Computed properties of Cd4SSeTe2 (P3m1)

Cd4SSeTe2 was built from Zn4SSeTe2 (P3m1; itself made from ZnTe by substitution) by replacing Zn by Cd.

We optimised the atoms and lattice with plane-wave PBEsol in GPAW, keeping the symmetry. We then ran the hybrid HSE06 (VASP) and mBJ (VASP) on the result. For comparison we relaxed it with the machine-learned potential MACE-MPA-0.

Computing times, on virtual CPUs of a shared server
Method | k-points | One run
PBEsol (GPAW) | 7×7×2 | 2.3 min on 2 CPUs
mBJ (VASP) | 7×7×2 | not given
HSE06 (VASP) | 4×4×1 | not given
MACE-MPA-0 | n/a | under 1 s on 1 CPU
One run is the wall time to compute the 8-atom cell from scratch, at fixed geometry with those k-points, plus any analysis of its bands, orbitals and charges, which differs between methods.

Spin-orbit coupling is left out of the properties listed below, though the crystal holds Te. The formation energy's elemental references include the S8 molecule.

The crystal is trigonal (P3m1). Its primitive cell in extended XYZ format, in Å:
8
Lattice="4.3896 0 0 -2.1948 3.8015 0 0 0 14.3502" pbc="T T T"
S 0 0 6.43
Cd 2.195 1.267 0.044
Cd 0 0 3.912
Cd 2.195 1.267 7.066
Cd 0 0 10.511
Se 2.195 1.267 9.708
Te 2.195 1.267 2.829
Te 0 0 13.315

Property | Method and value
Band gap (eV) | PBEsol gives 0.09, HSE06 gives 1.05, mBJ gives 1.39
Formation energy (eV/atom) | PBEsol gives −0.458, MACE-MPA-0 gives −0.535
Volume per atom (Å³) | PBEsol gives 29.93, MACE-MPA-0 gives 32.48
Bulk modulus (GPa) | MACE-MPA-0 gives 37
Harmonic-mean electron mass (m_e) | mBJ gives 0.187
Harmonic-mean hole mass (m_e) | mBJ gives 0.41

The PBEsol gap is so narrow that the bands may be crossed or inverted.

At 0 K, MACE-MPA-0 finds no imaginary vibration in a supercell of 32 atoms.